Computed properties of GdY3Ti4O12 (Pm)

GdY3Ti4O12 was derived from GdScO3 (Pnma) by replacing 75% of the Gd by Y in an ordered pattern, then replacing Sc by Ti.

PBEsol: plane-wave DFT, gave the structure
SevenNet-0: machine-learned potential, relaxed for itself
r2SCAN: meta-GGA DFT, relaxed for itself

Computing times, on virtual CPUs of a shared AMD EPYC server
Method | k-points | One run
PBEsol | 6×5×6 | 3.5 min on 2 CPUs
r2SCAN | 6×5×6 | 3 min on 2 CPUs
HSE06 | 6×5×6 | 3.6 min on 16 CPUs
HISS | 6×5×6 | 3.7 min on 16 CPUs
SevenNet-0 | n/a | under 1 s on 1 CPU
One run is the wall time to compute the 20-atom cell from scratch, at fixed geometry with those k-points, plus any analysis of its bands, orbitals and charges, which differs between methods.

PBEsol: Without U the 4f levels lie too near the Fermi level. r2SCAN: Without U the 4f levels lie too near the Fermi level. Bulk GdY3Ti4O12 was computed with parallel spins. At its relaxed geometry under PBEsol, the lower of two antiparallel starts ends about 30 meV per magnetic atom lower, so the moment, gap and stability given are not the ground state's.

Band gap (eV): PBEsol gives 0.00, r2SCAN gives 0.11
Formation energy (eV/atom): PBEsol gives −3.308, SevenNet-0 gives −3.248, r2SCAN gives −3.527
Spin moment per atom (μB): PBEsol gives 0.49, r2SCAN gives 0.55
Volume per atom (Å³): PBEsol gives 11.31, SevenNet-0 gives 11.81, r2SCAN gives 11.57

It has no band gap in PBEsol, and the states at the Fermi level are mainly Ti d.

At 0 K, SevenNet-0 finds no imaginary vibration in a supercell of 80 atoms.

Monoclinic, Pm (No. 6), with a = 5.283 Å, b = 7.595 Å, c = 5.636 Å, β = 90.0°
O 1a (0.398, 0, 0.461), 1b (0.618, 1/2, 0.543), 1b (0.885, 1/2, 0.041), 1a (0.115, 0, 0.967), 2c (0.307, 0.308, 0.200), 2c (0.688, 0.196, 0.804), 2c (0.806, 0.197, 0.297), 2c (0.191, 0.308, 0.698)
Ti 2c (0.000, 0.250, 0.999), 2c (0.500, 0.251, 0.499)
Y 1a (0.522, 0, 0.072), 1b (0.481, 1/2, 0.928), 1b (0.020, 1/2, 0.426)
Gd 1a (0.980, 0, 0.570)